Relaxed structures: HfH2

In HfH2, every H atom was replaced by F, Cl or Br. Each began in the structure of HfH2, and the atoms and the lattice relaxed within its symmetry.

HfF2 (I4/mmm), unstable to distortion according to a learned potential, relaxed in PBEsol (doubtful):
{"group": "I4/mmm", "cell": {"a": 3.947, "c": 4.699}, "sites": [["F", "4d", 0, 0.5, 0.25], ["Hf", "2a", 0, 0, 0]]}

HfCl2 (Fm-3m), relaxed in PBEsol:
{"group": "Fm-3m", "cell": {"a": 6.137}, "sites": [["Cl", "8c", 0.25, 0.25, 0.25], ["Hf", "4a", 0, 0, 0]]}

HfBr2 (Fm-3m), relaxed in PBEsol:
{"group": "Fm-3m", "cell": {"a": 6.524}, "sites": [["Br", "8c", 0.25, 0.25, 0.25], ["Hf", "4a", 0, 0, 0]]}
